Na2Li2Se3O (P3m1)

This crystal was derived from NaLiS2 (P3m1; itself made from NaS by substitution) by replacing 75% of the S by Se in an ordered pattern, then replacing S by O.

Structure relaxed by PBE in the program Quantum ESPRESSO. Also run on that structure: the hybrid HSE06@PBE (GPAW). Relaxed separately: the machine-learned potential MACE-MPA-0+D3(BJ).

Computing times, on virtual CPUs of a shared server
Method | k-points | One run
PBE (Quantum ESPRESSO) | 6×6×2 | 1.7 min on 2 CPUs
r2SCAN+D4 (VASP) | 6×6×2 | not given
HSE06@PBE (GPAW) | 4×4×1 | not given
MACE-MPA-0+D3(BJ) | n/a | under 1 s on 1 CPU
One run is the wall time to compute the 8-atom cell from scratch, at fixed geometry with those k-points, plus any analysis of its bands, orbitals and charges, which differs between methods.

A machine-learned potential finds that this structure, once disturbed, distorts and gains at least 137 meV per atom.

data_Na2Li2Se3O
_symmetry_space_group_name_H-M 'P3m1'
_symmetry_Int_Tables_number 156
_cell_length_a 4.389
_cell_length_b 4.389
_cell_length_c 9.834
_cell_angle_alpha 90
_cell_angle_beta 90
_cell_angle_gamma 120
loop_
_atom_site_label
_atom_site_fract_x
_atom_site_fract_y
_atom_site_fract_z
Li1 0 0 0.5089
Li2 0.6667 0.3333 0.7415
Na1 0 0 0.9885
Na2 0.3333 0.6667 0.2701
O1 0.3333 0.6667 0.6312
Se1 0.6667 0.3333 0.1416
Se2 0.6667 0.3333 0.3964
Se3 0.3333 0.6667 0.8218

Band gap (eV): PBE gives 0.14, HSE06@PBE gives 1.14
Formation energy (eV/atom): PBE gives −0.823, MACE-MPA-0+D3(BJ) gives −0.922
Volume per atom (Å³): PBE gives 20.50, MACE-MPA-0+D3(BJ) gives 18.98

The PBE gap is so narrow that the bands may be crossed or inverted. Local-orbital PBE in the program CP2K has no result, as it failed a test of convergence.

At 0 K, MACE-MPA-0+D3(BJ) finds it unstable, with imaginary vibration at the zone centre (down to 205i cm⁻¹).